Crystal record: Nb4SO7 (R3)

This crystal was built from SnO2 (Pa-3) by replacing 12.5% of the O by S in an ordered pattern, then replacing Sn by Nb.

How was it computed?
VASP relaxed the cell in r2SCAN, with PBE PAW potentials (O, S, Nb_sv), a 520 eV cutoff, Gaussian smearing of 0.1 eV. A copy was also relaxed with PBEsol (VASP).

Computing times, on virtual CPUs of a shared Intel Xeon server
Method | k-points | One run
r2SCAN (VASP) | 6×6×6 | 5.3 min on 1 CPU
PBEsol (VASP) | 6×6×6 | 2.5 min on 1 CPU
HSE06 (VASP) | 3×3×3 | 2.3 min on 16 CPUs
One run is the wall time to compute the 12-atom cell from scratch, at fixed geometry with those k-points, plus any analysis of its bands, orbitals and charges, which differs between methods.

A machine-learned potential finds that this structure, once disturbed, distorts and gains at least 32 meV per atom. The formation energy's elemental references include the S8 molecule. Optical values are for the mean permittivity over polarisations, from direct transitions, broadened by 0.1 eV or more, and lack excitons, local fields and phonons. They have a k-mesh of their own (10×10×10), which can leave them a few per cent off. Free electrons have Gaussian fillings of 0.2 eV here, and an assumed damping of 0.1 eV. In tests on known metals, the reflectance of orange or red light was typically 5 points off, but up to 30 in coloured ones such as copper and gold. In tests on known crystals, the index and extinction at 193 nm were typically 0.1 off, and at times 0.6. The density of states is a broadened average over interpolated bands, and can be 20% or more from the value at the Fermi level itself.

Where are the atoms?
The crystal is trigonal (R3). Its primitive cell in POSCAR format:
Nb4SO7
1.0
5.145 -0.0551 -0.0551
-0.0551 5.145 -0.0551
-0.0551 -0.0551 5.145
S O Nb
1 7 4
Direct
0.3732 0.3732 0.3732
0.7285 0.7285 0.7285
0.2067 0.6736 0.7855
0.8718 0.3119 0.1388
0.7855 0.2067 0.6736
0.1388 0.8718 0.3119
0.6736 0.7855 0.2067
0.3119 0.1388 0.8718
0.9677 0.9677 0.9677
0.4463 0.95 0.5461
0.5461 0.4463 0.95
0.95 0.5461 0.4463

What does the calculation predict?
Property | r2SCAN | PBEsol
Formation energy (eV/atom) | −2.397 | −2.275
Volume per atom (Å³) | 11.35 | 11.14
Reflectance at 589 nm (%) | 17.8 | 18.8
Refractive index at 589 nm | 1.64 | 1.88
Extinction coefficient at 193 nm | 1.44 | 1.60
Density of states within 0.4 eV of E_F (states/eV per atom) | 0.61 | 0.59

It has no band gap in r2SCAN, and the states at the Fermi level are mainly Nb d. The machine-learned potential PET-OMat-S has no result, as it relaxes the crystal to another structure.